Relaxed structures: ScGaN2

Films of ScGaN2 with (11-20) faces were cut to different thicknesses. Each has the bulk's composition, and bare surfaces. Indices refer to the conventional cell of the ordered crystal (P3m1). The in-plane lattice was held at the bulk's, and all atoms relaxed.

ScGaN2 (P3m1), relaxed in PBE (Quantum ESPRESSO):
{"group": "P3m1", "cell": {"a": 3.368, "c": 10.724}, "sites": [["Ga", "1a", 0, 0, 0.0063], ["Ga", "1b", "1/3", "2/3", 0.2448], ["N", "1a", 0, 0, 0.1919], ["N", "1a", 0, 0, 0.6866], ["N", "1b", "1/3", "2/3", 0.4283], ["N", "1b", "1/3", "2/3", 0.9514], ["Sc", "1a", 0, 0, 0.4889], ["Sc", "1b", "1/3", "2/3", 0.7517]]}

The (11-20) surface of ScGaN2 (P3m1), 5.1 Å film, relaxed in PBE (Quantum ESPRESSO):
24
Lattice="10.7237 0 0 0 5.8338 0 0 0 16.3698" pbc="T T F"
N 6.082 2.915 6.449
Sc 5.485 4.863 6.413
Sc 2.7 2.943 6.471
N 3.497 4.782 6.506
N 0.692 3.013 6.629
N 8.663 4.85 6.566
Ga 7.917 3.108 6.763
Ga 10.531 4.655 6.799
N 0.55 0.049 8.185
Ga 8.052 0.032 8.185
N 3.325 1.932 8.185
N 8.688 1.931 8.185
Ga 0.023 1.966 8.185
Sc 5.421 1.963 8.185
Sc 2.745 5.748 8.185
N 6.069 5.796 8.185
Ga 7.917 3.108 9.607
Ga 10.531 4.655 9.571
N 0.692 3.013 9.741
N 8.663 4.85 9.804
Sc 2.7 2.943 9.899
N 6.082 2.915 9.921
N 3.497 4.782 9.864
Sc 5.485 4.863 9.957

The (11-20) surface of ScGaN2 (P3m1), 6.7 Å film, relaxed in PBE (Quantum ESPRESSO):
32
Lattice="10.7237 0 0 0 5.8338 0 0 0 18.0547" pbc="T T F"
N 6.072 2.93 6.446
Sc 5.492 4.87 6.367
Sc 2.721 2.944 6.453
N 3.502 4.787 6.492
N 8.676 4.82 6.624
N 0.73 3.041 6.725
Ga 7.897 3.104 6.847
Ga 10.53 4.657 6.917
Ga 8.048 0.032 8.148
N 3.345 1.918 8.128
Ga 10.704 1.954 8.143
Sc 2.709 5.767 8.125
N 6.077 5.798 8.12
N 0.547 0.055 8.195
Sc 5.432 1.946 8.151
N 8.67 1.935 8.192
Sc 2.709 2.85 9.929
N 6.077 2.881 9.935
Ga 8.048 2.949 9.907
N 0.547 2.972 9.86
N 3.345 4.835 9.926
Sc 5.432 4.863 9.903
N 8.67 4.852 9.862
Ga 10.704 4.871 9.912
Ga 10.53 1.74 11.138
Ga 7.897 0.187 11.208
N 0.73 0.125 11.33
N 8.676 1.903 11.431
Sc 2.721 0.027 11.602
N 6.072 0.013 11.609
N 3.502 1.87 11.563
Sc 5.492 1.953 11.687

The (11-20) surface of ScGaN2 (P3m1), 8.4 Å film, relaxed in PBE (Quantum ESPRESSO):
40
Lattice="10.7237 0 0 0 5.8338 0 0 0 19.7396" pbc="T T F"
Sc 5.499 4.866 6.335
Sc 2.704 2.942 6.428
N 6.102 2.933 6.406
N 3.504 4.779 6.446
N 8.688 4.832 6.649
N 0.728 3.038 6.757
Ga 7.915 3.113 6.851
Ga 10.535 4.656 6.943
N 3.345 1.925 8.11
Sc 5.437 1.952 8.103
Sc 2.732 5.767 8.091
N 6.061 5.8 8.094
Ga 8.037 0.024 8.196
N 0.562 0.059 8.241
N 8.669 1.928 8.215
Ga 10.699 1.96 8.211
N 0.508 2.945 9.87
Sc 2.659 2.879 9.87
N 6.095 2.876 9.87
Ga 8.069 2.932 9.87
N 3.359 4.835 9.87
Sc 5.462 4.85 9.87
N 8.63 4.883 9.87
Ga 10.66 4.884 9.87
Ga 8.037 0.024 11.543
N 0.562 0.059 11.499
N 8.669 1.928 11.524
Ga 10.699 1.96 11.529
N 3.345 1.925 11.629
Sc 5.437 1.952 11.636
Sc 2.732 5.767 11.649
N 6.061 5.8 11.646
Ga 10.535 4.656 12.797
Ga 7.915 3.113 12.888
N 0.728 3.038 12.982
N 8.688 4.832 13.091
Sc 2.704 2.942 13.312
N 6.102 2.933 13.333
N 3.504 4.779 13.293
Sc 5.499 4.866 13.405
